Computed properties of MoReS3Te (Pmn21)

The starting structure is that of MoS2 (P6_3/mmc), with 1/2 of the Mo replaced by Re and 1/4 of the S replaced by Te in one ordered arrangement.

How was it computed?
We optimised the atoms and lattice with plane-wave r2SCAN+D3(BJ) in our DFT code, keeping the symmetry. We then ran the hybrid HSE06+D3(BJ) (our DFT code) on the result. For comparison we relaxed it with rVV10 (our DFT code).

Computing times, on virtual CPUs of a shared AMD EPYC server
Method | k-points | One run
r2SCAN+D3(BJ) (our DFT code) | 9×5×2 | 64 s on 1 CPU
r2SCAN+D3(BJ) (VASP) | 9×5×2 | not given
rVV10 (our DFT code) | 9×5×2 | 53 s on 1 CPU
MS-B86bl (VASP) | 9×5×2 | not given
r2SCAN+D3(BJ)-ATM (our DFT code) | 9×5×2 | 55 s on 1 CPU
HSE06+D3(BJ) (our DFT code) | 9×5×2 | 92 s on 4 CPUs
One run is the wall time to compute the 12-atom cell from scratch, at fixed geometry with those k-points, plus any analysis of its bands, orbitals and charges, which differs between methods.

The formation energy's elemental references include the S8 molecule. HSE06+D3(BJ) tends to make a metal's bands too wide and its moments too large, so a GGA is often nearer to measurement. The density of states is a broadened average over interpolated bands, and can be 20% or more from the value at the Fermi level itself.

Where are the atoms?
The crystal is orthorhombic (Pmn21). Its primitive cell in extended XYZ format, in Å:
12
Lattice="3.2247 0 0 0 5.5917 0 0 0 12.8832" pbc="T T T"
S 0 2.425 4.729
S 1.612 3.13 7.994
S 0 2.462 1.552
S 1.612 3.166 11.171
S 0 0.436 8.158
S 1.612 5.155 1.716
Mo 1.612 4.93 9.568
Mo 0 0.662 3.127
Te 1.612 5.171 5.055
Te 0 0.421 11.496
Re 0 2.371 9.588
Re 1.612 3.221 3.146

What is known of its stability?
At 0 K, rVV10 finds no imaginary vibration at the zone centre.

What does the calculation predict?
Formation energy (eV/atom): r2SCAN+D3(BJ) gives −0.559, rVV10 gives −0.476
Volume per atom (Å³): r2SCAN+D3(BJ) gives 19.36, rVV10 gives 20.18
Bulk modulus (GPa): rVV10 gives 48
Density of states within 0.4 eV of E_F (states/eV per atom): r2SCAN+D3(BJ) gives 0.57, HSE06+D3(BJ) gives 0.47, rVV10 gives 0.62

It has no band gap in r2SCAN+D3(BJ), and the states at the Fermi level are mainly Re d and Mo d. It has none in HSE06+D3(BJ) either.